Relaxed structures: YMo6S8

One point defect at a time was put into YMo6S8: S vacancy (next to 3 Mo and 1 Y); S vacancy (next to 4 Mo). The perfect cell has 30 atoms. Its lattice was held, and the atoms relaxed.

YMo6S8 (R-3), relaxed in r2SCAN:
{"group": "R-3", "cell": {"a": 9.141, "c": 11.319}, "sites": [["Mo", "18f", 0.0177, 0.8425, 0.4024], ["S", "6c", 0, 0, 0.2382], ["S", "18f", 0.0014, 0.3795, 0.7488], ["Y", "3a", 0, 0, 0]]}

YMo6S8 (R-3), relaxed in PBEsol:
{"group": "R-3", "cell": {"a": 8.966, "c": 11.26}, "sites": [["Mo", "18f", 0.0192, 0.8396, 0.4007], ["S", "6c", 0, 0, 0.2382], ["S", "18f", 0.0042, 0.3806, 0.751], ["Y", "3a", 0, 0, 0]]}

A neutral S vacancy (next to 3 Mo and 1 Y) in YMo6S8 (R-3), 30-atom cell, relaxed in r2SCAN:
{"group": "R3", "cell": {"a": 9.141, "c": 22.637}, "sites": [["Mo", "9b", 0.016, 0.1742, 0.7986], ["Mo", "9b", 0.0169, 0.175, 0.2989], ["Mo", "9b", 0.1731, 0.155, 0.2023], ["Mo", "9b", 0.1751, 0.1567, 0.7014], ["S", "3a", 0, 0, 0.3811], ["S", "3a", 0, 0, 0.6192], ["S", "3a", 0, 0, 0.8811], ["S", "9b", 0.0007, 0.6219, 0.6259], ["S", "9b", 0.0009, 0.6297, 0.1251], ["S", "9b", 0.0465, 0.3339, 0.207], ["S", "9b", 0.0528, 0.3409, 0.708], ["Y", "3a", 0, 0, 0.5004], ["Y", "3a", 0, 0, 0.9976]]}

A neutral S vacancy (next to 3 Mo and 1 Y) in YMo6S8 (R-3), 30-atom cell, relaxed in PBEsol:
{"group": "R3", "cell": {"a": 8.966, "c": 22.519}, "sites": [["Mo", "9b", 0.0171, 0.1785, 0.7996], ["Mo", "9b", 0.0191, 0.1796, 0.2996], ["Mo", "9b", 0.1733, 0.6864, 0.3672], ["Mo", "9b", 0.1758, 0.1555, 0.201], ["S", "3a", 0, 0, 0.3809], ["S", "3a", 0, 0, 0.6193], ["S", "3a", 0, 0, 0.8814], ["S", "9b", 0.004, 0.6299, 0.1241], ["S", "9b", 0.0041, 0.6237, 0.6246], ["S", "9b", 0.0487, 0.3369, 0.2081], ["S", "9b", 0.0517, 0.3417, 0.7089], ["Y", "3a", 0, 0, 0.5002], ["Y", "3a", 0, 0, 0.9997]]}

A neutral S vacancy (next to 4 Mo) in YMo6S8 (R-3), 30-atom cell, relaxed in r2SCAN:
29
Lattice="-9.1409 0 0 4.5704 7.9162 0 4.5704 2.6387 -7.5457" pbc="T T T"
Mo 3.68 6.679 -6.792
Mo 6.069 7.776 -6.76
Mo 3.921 9.314 -6.743
S 5.677 5.259 -6.647
S 1.71 8.26 -6.629
S 6.3 10.199 -6.594
S 0.015 5.246 -6.466
S -4.597 2.645 -4.844
S 2.888 5.599 -4.748
S -1.752 7.496 -4.653
S -1.135 2.65 -4.643
Mo 5.195 6.504 -4.6
Mo 3.046 8.034 -4.557
Mo 5.443 9.144 -4.531
Y 0.378 5.322 -3.784
Mo -5.454 1.393 -2.975
Mo -3.096 2.52 -2.99
Mo -5.241 4.033 -2.984
S 1.128 7.91 -2.857
S 1.704 2.975 -2.834
S 4.599 7.844 -2.695
S -0.059 5.305 -1.103
S -1.731 2.308 -0.975
S -6.295 0.371 -0.897
S -5.687 5.289 -0.947
Mo -3.923 1.252 -0.786
Mo -6.089 2.783 -0.772
Mo -3.711 3.889 -0.785
Y -0.17 0.111 -0.001

A neutral S vacancy (next to 4 Mo) in YMo6S8 (R-3), 30-atom cell, relaxed in PBEsol:
29
Lattice="-8.9663 0 0 4.4832 7.7651 0 4.4832 2.5884 -7.5064" pbc="T T T"
Mo 3.59 6.527 -6.771
Mo 5.997 7.609 -6.732
Mo 3.851 9.171 -6.725
S 5.572 5.132 -6.581
S 1.667 8.124 -6.574
S 6.202 10.015 -6.53
S 0.03 5.169 -6.437
S -4.526 2.597 -4.822
S 2.798 5.481 -4.749
S -1.111 2.626 -4.648
S -1.701 7.334 -4.637
Mo 5.098 6.331 -4.542
Mo 2.956 7.891 -4.517
Mo 5.362 8.991 -4.485
Y 0.311 5.203 -3.766
Mo -5.382 1.347 -2.979
Mo -3.014 2.479 -3.003
Mo -5.151 3.987 -2.99
S 1.638 2.928 -2.78
S 1.104 7.746 -2.821
S 4.501 7.693 -2.681
S -0.03 5.204 -1.083
S -1.677 2.266 -1.009
S -5.571 5.207 -0.961
S -6.193 0.356 -0.913
Mo -3.835 1.201 -0.766
Mo -3.599 3.842 -0.783
Mo -6 2.747 -0.748
Y -0.128 0.078 -0.006
